Crystal record: MgCd2Zn2HgO6 (Cm)

This crystal was built from MgCd2Zn3O6 (Cm; itself made from ZnO by substitution) by replacing 33.3% of the Zn by Hg in an ordered pattern.

We optimised the atoms and lattice with plane-wave PBEsol in Quantum ESPRESSO, keeping the symmetry. We then ran the hybrid PBE0 (VASP) on the result. For comparison we relaxed it with the machine-learned potential SevenNet-l3i5.

Computing times, on virtual CPUs of a shared server
Method | k-points | One run
PBEsol (Quantum ESPRESSO) | 8×8×4 | 5.1 min on 8 CPUs
r2SCAN (VASP) | 8×8×4 | not given
PBE0 (VASP) | 5×5×2 | not given
SevenNet-l3i5 | n/a | under 1 s on 1 CPU
One run is the wall time to compute the 12-atom cell from scratch, at fixed geometry with those k-points, plus any analysis of its bands, orbitals and charges, which differs between methods.

Spin-orbit coupling is left out of the properties listed below, though the crystal holds Hg.

The crystal is monoclinic (Cm). Its primitive cell in fractional coordinates:
a, b, c = 3.378, 6.4, 8.258 Å; α, β, γ = 102.44°, 90°, 105.3°
O 0.4089 0.8178 0.9257
O 0.6749 0.3499 0.9462
O 0.0735 0.1469 0.2871
O 0.3566 0.7132 0.352
O 0.7253 0.4506 0.5749
O 0.0241 0.0482 0.6386
Mg 0.6072 0.2143 0.7056
Hg 0.2812 0.5625 0.0821
Zn 0.949 0.8979 0.4031
Zn 0.2183 0.4365 0.4488
Cd 0.5601 0.1202 0.1153
Cd 0.8816 0.7632 0.7599

Mg has 4 O at 1.98 to 2.00 Å; Zn has 4 O at 1.96 to 2.04 Å; Cd has 4 O at 2.15 to 2.21 Å.

Property | Method and value
Band gap (eV) | PBEsol gives 0.02, PBE0 gives 2.06
Formation energy (eV/atom) | PBEsol gives −1.279, SevenNet-l3i5 gives −1.251
Volume per atom (Å³) | PBEsol gives 13.99, SevenNet-l3i5 gives 14.76
Bulk modulus (GPa) | SevenNet-l3i5 gives 102

The PBEsol gap is so narrow that the bands may be crossed or inverted.

At 0 K, SevenNet-l3i5 finds no imaginary vibration in a supercell of 24 atoms.